Relaxed structures: Ti3S

Films of Ti3S were cut with (010) or (110) faces. Each has the bulk's composition, and bare surfaces. The in-plane lattice was held at the bulk's, and all atoms relaxed.

The (010) surface of Ti3S (Cmcm), 9.2 Å film, relaxed in r2SCAN:
16
Lattice="7.6828 0 0 0 3.3424 0 0 0 21.2267" pbc="T T F"
Ti 1.921 0 6.64
Ti 4.103 1.671 7.226
Ti 7.421 1.671 7.226
S 5.762 0 8.14
S 1.921 1.671 8.433
Ti 0.363 0 9.273
Ti 3.479 0 9.273
Ti 5.762 1.671 10.13
Ti 1.921 1.671 11.097
Ti 4.204 0 11.954
Ti 7.32 0 11.954
S 5.762 1.671 12.794
S 1.921 0 13.087
Ti 0.261 1.671 14
Ti 3.58 1.671 14
Ti 5.762 0 14.587

The (010) surface of Ti3S (Cmcm), 9.2 Å film, relaxed in PBEsol:
16
Lattice="7.6068 0 0 0 3.3131 0 0 0 21.2267" pbc="T T F"
Ti 1.902 0 6.694
Ti 4.092 1.657 7.256
Ti 7.318 1.657 7.256
S 5.705 0 8.213
S 1.902 1.657 8.443
Ti 0.369 0 9.286
Ti 3.434 0 9.286
Ti 5.705 1.657 10.145
Ti 1.902 1.657 11.082
Ti 4.173 0 11.941
Ti 7.238 0 11.941
S 5.705 1.657 12.784
S 1.902 0 13.014
Ti 0.289 1.657 13.97
Ti 3.515 1.657 13.97
Ti 5.705 0 14.532

The (110) surface of Ti3S (Cmcm), 9.4 Å film, relaxed in r2SCAN:
24
Lattice="7.6828 0 0 0 4.9627 0 0 0 21.4876" pbc="T T F"
Ti 4.295 4.231 6.564
Ti 7.229 4.231 6.564
S 1.921 3.299 6.751
Ti 5.762 1.667 7.535
Ti 1.921 0.66 7.844
S 5.762 4.001 8.408
Ti 0.363 2.927 8.718
Ti 3.478 2.927 8.718
Ti 4.186 0.458 9.598
Ti 7.338 0.458 9.598
S 1.921 4.332 10.003
Ti 5.762 2.746 10.577
Ti 1.921 1.788 10.911
S 5.762 0.201 11.485
Ti 0.345 4.075 11.89
Ti 3.497 4.075 11.89
Ti 4.205 1.606 12.77
Ti 7.32 1.606 12.77
S 1.921 0.533 13.08
Ti 5.762 3.874 13.643
Ti 1.921 2.866 13.953
S 5.762 1.235 14.737
Ti 0.454 0.302 14.924
Ti 3.388 0.302 14.924

The (110) surface of Ti3S (Cmcm), 9.4 Å film, relaxed in PBEsol:
24
Lattice="7.6068 0 0 0 4.9074 0 0 0 21.4876" pbc="T T F"
Ti 4.248 4.217 6.606
Ti 7.162 4.217 6.606
S 1.902 3.236 6.803
Ti 5.705 1.623 7.586
Ti 1.902 0.651 7.866
S 5.705 3.935 8.426
Ti 0.369 2.898 8.734
Ti 3.434 2.898 8.734
Ti 4.158 0.447 9.613
Ti 7.252 0.447 9.613
S 1.902 4.298 10.005
Ti 5.705 2.715 10.585
Ti 1.902 1.768 10.903
S 5.705 0.185 11.482
Ti 0.355 4.036 11.875
Ti 3.449 4.036 11.875
Ti 4.172 1.585 12.754
Ti 7.238 1.585 12.754
S 1.902 0.548 13.061
Ti 5.705 3.832 13.621
Ti 1.902 2.861 13.902
S 5.705 1.247 14.685
Ti 0.445 0.266 14.882
Ti 3.359 0.266 14.882
